Fe2MoTe6 (C2/m)

This crystal was derived from V2MoTe6 (C2/m) by replacing V by Fe.

Method
We optimised the atoms and lattice with plane-wave r2SCAN+rVV10 in our DFT code, keeping the symmetry. For comparison we relaxed it with rVV10 (our DFT code).

Computing times, on virtual CPUs of a shared AMD EPYC server
Method | k-points | One run
r2SCAN+rVV10 (our DFT code) | 9×5×9 | 2.1 min on 2 CPUs
r2SCAN+rVV10 (VASP) | 9×5×9 | not given
rVV10 (our DFT code) | 9×5×9 | 78 s on 2 CPUs
HSE06 (our DFT code) | 9×5×9 | 74 s on 16 CPUs
HSE06 (VASP) | 5×3×5 | not given
PBEsol+DMFT (w2dynamics) | 10×10×4 | not given
One run is the wall time to compute the 9-atom cell from scratch, at fixed geometry with those k-points, plus any analysis of its bands, orbitals and charges, which differs between methods. DMFT's k-points and times are for primitive cells, which can have fewer atoms, and one run covers its bands and all the iterations of its loop.

The cell's proportions changed by 29% as it relaxed. A machine-learned potential finds that this structure, once disturbed, distorts and gains at least 57 meV per atom. The properties listed below are for a state with no moment on Fe.

Structure
The crystal is monoclinic (C2/m). Its primitive cell in extended XYZ format, in Å:
9
Lattice="0 3.6524 0 -2.6635 0 8.1383 7.2725 -1.8262 -0.3126" pbc="T T T"
Fe 3.188 0 5.486
Fe 1.421 1.826 2.34
Mo 0 0 0
Te 2.515 0 0.968
Te 2.094 1.826 6.858
Te 0.953 0 4.078
Te 3.656 1.826 3.747
Te 6.28 0 1.492
Te -1.671 1.826 6.334

Fe has 6 Te at 2.47 to 2.64 Å.

Properties
Formation energy (eV/atom): r2SCAN+rVV10 gives −0.013, rVV10 gives −0.028
Volume per atom (Å³): r2SCAN+rVV10 gives 23.68, rVV10 gives 24.74

It has no band gap in r2SCAN+rVV10. It has none in HSE06 either. Dynamical mean-field theory (PBEsol+DMFT in w2dynamics; U = 6.6 eV and J = 0.82 eV on Fe d; U = 3.2 eV and J = 0.53 eV on Mo d; a static U of 2 eV on Te p) describes the paramagnet at 600 K. Such results depend on U and J, and some true Mott insulators stay metals. The paramagnet is a Fermi liquid. It has a mass enhancement of 1.3 and no large unscreened d moment.